YPt4Ge (Pmma)

The starting structure is a calculated one from the Alexandria database (agm005851589).

The geometry is from r2SCAN (our DFT code, 500 eV cutoff) under symmetry constraints. Single-point runs followed with the hybrid HSE06 (our DFT code). Values from PBEsol (our DFT code) and the machine-learned potential PET-OMAD-S follow a separate relaxation.

Computing times, on virtual CPUs of a shared AMD EPYC server
Method | k-points | One run
r2SCAN (our DFT code) | 4×8×5 | 2.1 min on 1 CPU
r2SCAN (VASP) | 4×8×5 | not given
PBEsol (our DFT code) | 4×8×5 | 76 s on 1 CPU
r2SCAN+SOC (our DFT code) | 4×8×5 | 86 s on 4 CPUs
HSE06 (our DFT code) | 4×8×5 | 1.7 min on 8 CPUs
HISS (our DFT code) | 4×8×5 | 78 s on 8 CPUs
PET-OMAD-S | n/a | under 1 s on 1 CPU
One run is the wall time to compute the 12-atom cell from scratch, at fixed geometry with those k-points, plus any analysis of its bands, orbitals and charges, which differs between methods.

HSE06 tends to make a metal's bands too wide and its moments too large, so a GGA is often nearer to measurement. The density of states is a broadened average over interpolated bands, and can be 20% or more from the value at the Fermi level itself.

The crystal is orthorhombic (Pmma). Its primitive cell in extended XYZ format, in Å:
12
Lattice="7.5542 0 0 0 3.9851 0 0 0 6.906" pbc="T T T"
Ge 1.889 0 5.354
Ge 5.666 0 1.552
Y 1.889 0 2.495
Y 5.666 0 4.411
Pt 0 0 0
Pt 3.777 0 0
Pt 1.889 1.993 0.392
Pt 5.666 1.993 6.514
Pt 0.383 1.993 4.791
Pt 7.171 1.993 2.115
Pt 3.394 1.993 4.791
Pt 4.16 1.993 2.115

Property | r2SCAN | HSE06 | PBEsol | PET-OMAD-S
Formation energy (eV/atom) | −0.803 | n/a | −0.760 | −0.752
Volume per atom (Å³) | 17.33 | n/a | 17.00 | 16.95
Bulk modulus (GPa) | n/a | n/a | 186 | 178
Density of states within 0.4 eV of E_F (states/eV per atom) | 0.33 | 0.26 | 0.35 | n/a
Shear modulus (GPa) | n/a | n/a | 57 | 49
Debye temperature from elasticity (K) | n/a | n/a | 252 | 234
Highest phonon at Γ (cm⁻¹) | n/a | n/a | 249 | 242

It has no band gap in r2SCAN. It has none in HSE06 or HISS either.

At 0 K, PBEsol finds no imaginary vibration at the zone centre.